Relaxed structures: MoN

In MoN, one N atom in 16 (site 2 of 2) was replaced by B, C or S. All runs used one cell of 32 atoms, in which the atoms and the lattice relaxed.

B substituting for N (site 2 of 2) in MoN (P63mc), 1 in 16, relaxed in PBE (VASP):
{"group": "P3m1", "cell": {"a": 5.762, "c": 11.353}, "sites": [["B", "1a", 0, 0, 0.1162], ["Mo", "1b", "1/3", "2/3", 0.2434], ["Mo", "1b", "1/3", "2/3", 0.4933], ["Mo", "1b", "1/3", "2/3", 0.7429], ["Mo", "1b", "1/3", "2/3", 0.994], ["Mo", "3d", 0.3115, 0.1558, 0.7459], ["Mo", "3d", 0.3206, 0.1603, 0.2466], ["Mo", "3d", 0.3449, 0.1725, 0.9961], ["Mo", "3d", 0.3547, 0.1773, 0.4968], ["N", "1a", 0, 0, 0.6113], ["N", "1c", "2/3", "1/3", 0.3684], ["N", "1c", "2/3", "1/3", 0.8566], ["N", "3d", 0.001, 0.5005, 0.6231], ["N", "3d", 0.1664, 0.3328, 0.8725], ["N", "3d", 0.1667, 0.3334, 0.3727], ["N", "3d", 0.5012, 0.0023, 0.1223]]}

C substituting for N (site 2 of 2) in MoN (P63mc), 1 in 16, relaxed in PBE (VASP):
{"group": "P3m1", "cell": {"a": 5.755, "c": 11.331}, "sites": [["C", "1a", 0, 0, 0.1142], ["Mo", "1b", "1/3", "2/3", 0.2434], ["Mo", "1b", "1/3", "2/3", 0.4927], ["Mo", "1b", "1/3", "2/3", 0.7426], ["Mo", "1b", "1/3", "2/3", 0.9935], ["Mo", "3d", 0.3106, 0.1553, 0.7464], ["Mo", "3d", 0.3123, 0.1562, 0.2457], ["Mo", "3d", 0.3471, 0.1735, 0.9973], ["Mo", "3d", 0.3567, 0.1784, 0.4963], ["N", "1a", 0, 0, 0.6105], ["N", "1c", "2/3", "1/3", 0.3643], ["N", "1c", "2/3", "1/3", 0.8583], ["N", "3d", 0.0006, 0.5003, 0.6232], ["N", "3d", 0.1664, 0.3327, 0.8731], ["N", "3d", 0.1668, 0.3336, 0.3728], ["N", "3d", 0.5003, 0.0007, 0.1233]]}

S substituting for N (site 2 of 2) in MoN (P63mc), 1 in 16, relaxed in PBE (VASP):
{"group": "P3m1", "cell": {"a": 5.797, "c": 11.455}, "sites": [["Mo", "1b", "1/3", "2/3", 0.2437], ["Mo", "1b", "1/3", "2/3", 0.4943], ["Mo", "1b", "1/3", "2/3", 0.7423], ["Mo", "1b", "1/3", "2/3", 0.992], ["Mo", "3d", 0.3076, 0.1538, 0.7443], ["Mo", "3d", 0.3473, 0.1737, 0.4994], ["Mo", "3d", 0.3578, 0.1789, 0.2536], ["Mo", "3d", 0.3688, 0.1844, 0.9892], ["N", "1a", 0, 0, 0.6131], ["N", "1c", "2/3", "1/3", 0.3781], ["N", "1c", "2/3", "1/3", 0.8529], ["N", "3d", 0.0016, 0.5008, 0.6235], ["N", "3d", 0.168, 0.3361, 0.3734], ["N", "3d", 0.1681, 0.3361, 0.8705], ["N", "3d", 0.5022, 0.0045, 0.1199], ["S", "1a", 0, 0, 0.1165]]}
